Monoclinic W3Mo2C5 from first principles

The starting structure is that of WC (P-6m2), with 2/5 of the W replaced by Mo in one ordered arrangement.

PBEsol: plane-wave DFT (VASP), gave the structure
SevenNet-0: machine-learned potential, relaxed for itself

Computing times, on virtual CPUs of a shared server
Method | k-points | One run
PBEsol (VASP) | 12×12×4 | 3.2 min on 8 CPUs
SevenNet-0 | n/a | under 1 s on 1 CPU
One run is the wall time to compute the 10-atom cell from scratch, at fixed geometry with those k-points, plus any analysis of its bands, orbitals and charges, which differs between methods.

The density of states is a broadened average over interpolated bands, and can be 20% or more from the value at the Fermi level itself. The formation energy's elemental references include diamond-cubic C. The k-mesh alone can make changes of about 3% in the density of states, so its trend here is hardly resolved.

data_W3Mo2C5
_symmetry_space_group_name_H-M 'Cm'
_symmetry_Int_Tables_number 8
_cell_length_a 7.552
_cell_length_b 2.9
_cell_length_c 9.84
_cell_angle_alpha 90
_cell_angle_beta 107.69
_cell_angle_gamma 90
loop_
_atom_site_label
_atom_site_fract_x
_atom_site_fract_y
_atom_site_fract_z
C1 0.7001 0 0.9668
C2 0.4998 0 0.1668
C3 0.3 0 0.3663
C4 0.1003 0 0.5669
C5 0.8996 0 0.7665
Mo1 0.0005 0 0.0005
Mo2 0.6007 0 0.4003
W1 0.7994 0 0.1996
W2 0.3994 0 0.5993
W3 0.2001 0 0.8004

Formation energy (eV/atom): PBEsol gives −0.231, SevenNet-0 gives −0.089
Volume per atom (Å³): PBEsol gives 10.26, SevenNet-0 gives 10.53
Bulk modulus (GPa): SevenNet-0 gives 375
Density of states at E_F (states/eV per atom): PBEsol gives 0.18

It has no band gap in PBEsol, and the states at the Fermi level are mainly W d and Mo d.

At 0 K, SevenNet-0 finds no imaginary vibration in a supercell of 40 atoms.